Relaxed structures: CdPbSTe

In CdPbSTe, one Pb atom in 7 was replaced by Al or Bi. All runs used one cell of 28 atoms, in which the atoms and the lattice relaxed.

CdPbSTe (R3m), relaxed in r2SCAN (VASP):
{"group": "R3m", "cell": {"a": 4.253, "c": 20.813}, "sites": [["Cd", "3a", 0, 0, 0.9898], ["Pb", "3a", 0, 0, 0.5072], ["S", "3a", 0, 0, 0.2593], ["Te", "3a", 0, 0, 0.7437]]}

CdPbSTe (R3m), relaxed in optB88-vdW (CP2K):
{"group": "R3m", "cell": {"a": 4.311, "c": 21.066}, "sites": [["Cd", "3a", 0, 0, 0.01], ["Pb", "3a", 0, 0, 0.4925], ["S", "3a", 0, 0, 0.7405], ["Te", "3a", 0, 0, 0.257]]}

Al substituting for Pb in CdPbSTe (R3m), 1 in 7, relaxed in r2SCAN (VASP):
{"group": "R3", "cell": {"a": 11.34, "c": 20.383}, "sites": [["Al", "3a", 0, 0, 0.9028], ["Cd", "3a", 0, 0, 0.4326], ["Cd", "9b", 0.0689, 0.8353, 0.0993], ["Cd", "9b", 0.1337, 0.4337, 0.4346], ["Pb", "9b", 0.043, 0.8059, 0.5842], ["Pb", "9b", 0.138, 0.423, 0.9243], ["S", "3a", 0, 0, 0.1712], ["S", "9b", 0.0496, 0.8487, 0.8506], ["S", "9b", 0.1338, 0.4157, 0.1725], ["Te", "3a", 0, 0, 0.6789], ["Te", "9b", 0.0533, 0.804, 0.3594], ["Te", "9b", 0.1611, 0.4351, 0.6798]]}

Al substituting for Pb in CdPbSTe (R3m), 1 in 7, relaxed in PBEsol (VASP):
{"group": "R3", "cell": {"a": 11.179, "c": 20.048}, "sites": [["Al", "3a", 0, 0, 0.6603], ["Cd", "3a", 0, 0, 0.1373], ["Cd", "9b", 0.0357, 0.2309, 0.8016], ["Cd", "9b", 0.1652, 0.7336, 0.1382], ["Pb", "9b", 0.0503, 0.2426, 0.3144], ["Pb", "9b", 0.1396, 0.71, 0.6551], ["S", "3a", 0, 0, 0.4003], ["S", "9b", 0.0492, 0.2479, 0.0676], ["S", "9b", 0.1778, 0.7116, 0.3873], ["Te", "3a", 0, 0, 0.8903], ["Te", "9b", 0.0581, 0.2291, 0.5593], ["Te", "9b", 0.1385, 0.7203, 0.8804]]}

Al substituting for Pb in CdPbSTe (R3m), 1 in 7, relaxed in optB88-vdW (CP2K):
{"group": "R3", "cell": {"a": 11.59, "c": 20.607}, "sites": [["Al", "3a", 0, 0, 0.8868], ["Cd", "3a", 0, 0, 0.4258], ["Cd", "9b", 0.0684, 0.8382, 0.101], ["Cd", "9b", 0.1233, 0.4311, 0.4318], ["Pb", "9b", 0.0463, 0.811, 0.5819], ["Pb", "9b", 0.1365, 0.424, 0.9262], ["S", "3a", 0, 0, 0.1754], ["S", "9b", 0.0543, 0.8508, 0.8502], ["S", "9b", 0.1291, 0.4085, 0.1748], ["Te", "3a", 0, 0, 0.677], ["Te", "9b", 0.0559, 0.8012, 0.3634], ["Te", "9b", 0.1632, 0.4333, 0.6825]]}

Bi substituting for Pb in CdPbSTe (R3m), 1 in 7, relaxed in r2SCAN (VASP):
{"group": "R3", "cell": {"a": 11.28, "c": 20.775}, "sites": [["Bi", "3a", 0, 0, 0.7866], ["Cd", "3a", 0, 0, 0.2762], ["Cd", "9b", 0.0544, 0.2372, 0.9382], ["Cd", "9b", 0.1416, 0.7146, 0.2744], ["Pb", "9b", 0.0457, 0.2353, 0.4605], ["Pb", "9b", 0.1423, 0.7111, 0.7934], ["S", "3a", 0, 0, 0.5489], ["S", "9b", 0.0478, 0.2412, 0.2126], ["S", "9b", 0.1483, 0.7209, 0.5447], ["Te", "3a", 0, 0, 0.0304], ["Te", "9b", 0.0465, 0.2343, 0.7009], ["Te", "9b", 0.1421, 0.7165, 0.028]]}

Bi substituting for Pb in CdPbSTe (R3m), 1 in 7, relaxed in PBEsol (VASP):
{"group": "R3", "cell": {"a": 11.172, "c": 20.331}, "sites": [["Bi", "3a", 0, 0, 0.9248], ["Cd", "3a", 0, 0, 0.4378], ["Cd", "9b", 0.048, 0.8093, 0.106], ["Cd", "9b", 0.1478, 0.4294, 0.441], ["Pb", "9b", 0.0456, 0.8096, 0.5864], ["Pb", "9b", 0.1433, 0.4311, 0.9203], ["S", "3a", 0, 0, 0.1674], ["S", "9b", 0.0512, 0.8152, 0.8375], ["S", "9b", 0.1406, 0.426, 0.1687], ["Te", "3a", 0, 0, 0.6846], ["Te", "9b", 0.0493, 0.8086, 0.3532], ["Te", "9b", 0.1451, 0.431, 0.6822]]}

Bi substituting for Pb in CdPbSTe (R3m), 1 in 7, relaxed in optB88-vdW (CP2K):
{"group": "R3", "cell": {"a": 11.423, "c": 21.055}, "sites": [["Bi", "3a", 0, 0, 0.9272], ["Cd", "3a", 0, 0, 0.4377], ["Cd", "9b", 0.0478, 0.8085, 0.1062], ["Cd", "9b", 0.1502, 0.4298, 0.4424], ["Pb", "9b", 0.0454, 0.8093, 0.5872], ["Pb", "9b", 0.1431, 0.431, 0.9201], ["S", "3a", 0, 0, 0.165], ["S", "9b", 0.0542, 0.8158, 0.8364], ["S", "9b", 0.1393, 0.4248, 0.1684], ["Te", "3a", 0, 0, 0.6843], ["Te", "9b", 0.0502, 0.8085, 0.354], ["Te", "9b", 0.1454, 0.4325, 0.6806]]}
